BaScAgTe2Se (Cmcm)

BaScAgTe2Se was built from BaYAgSe3 (Cmcm) by replacing Y by Sc, then replacing 66.7% of the Se by Te in an ordered pattern.

How was it computed?
Our DFT code relaxed the cell in r2SCAN, with our DFT code's soft PAW datasets, plane waves to 500 eV, Gaussian smearing of 0.02 eV. That geometry also served for the hybrid HSE06 (our DFT code). A copy was also relaxed with PBEsol (our DFT code).

Computing times, on virtual CPUs of a shared Intel Xeon server
Method | k-points | One run
r2SCAN (our DFT code) | 6×6×3 | 2 min on 2 CPUs
PBEsol (our DFT code) | 6×6×3 | 1.7 min on 1 CPU
r2SCAN+D3(BJ)-ATM (our DFT code) | 6×6×3 | 2.1 min on 1 CPU
HSE06 (our DFT code) | 4×4×1 | 59 s on 2 CPUs
DD-PBE0 (VASP) | 4×4×1 | not given
One run is the wall time to compute the 12-atom cell from scratch, at fixed geometry with those k-points, plus any analysis of its bands, orbitals and charges, which differs between methods. One run of DD-PBE0 (VASP) leaves out the run for its permittivity.

Spin-orbit coupling is left out of the properties listed below, though the crystal holds Te.

Where are the atoms?
data_BaScAgTe2Se
_symmetry_space_group_name_H-M 'Cmcm'
_symmetry_Int_Tables_number 63
_cell_length_a 4.375
_cell_length_b 14.696
_cell_length_c 10.83
_cell_angle_alpha 90
_cell_angle_beta 90
_cell_angle_gamma 90
loop_
_atom_site_label
_atom_site_fract_x
_atom_site_fract_y
_atom_site_fract_z
Se1 0 0.0715 0.75
Te1 0 0.6354 0.0436
Sc1 0 0 0
Ag1 0 0.5277 0.25
Ba1 0 0.2586 0.25

Ba has 2 Se at 3.32 and 6 Te at 3.54 to 3.61 Å.

What does the calculation predict?
Property | r2SCAN | HSE06 | PBEsol
Band gap (eV) | 0.85 | 1.29 | 0.38
Formation energy (eV/atom) | −1.455 | n/a | −1.258
Volume per atom (Å³) | 29.01 | n/a | 27.45
Bulk modulus (GPa) | n/a | n/a | 47
Harmonic-mean electron mass (m_e) | 0.602 | n/a | 0.555
Harmonic-mean hole mass (m_e) | 0.34 | n/a | 0.27

In r2SCAN the gap is indirect; the valence edge is mainly Te p and Se p; the conduction edge is mainly Sc d.

What is known of its stability?
At 0 K, r2SCAN finds it unstable, with imaginary vibration at the zone centre (down to 45i cm⁻¹).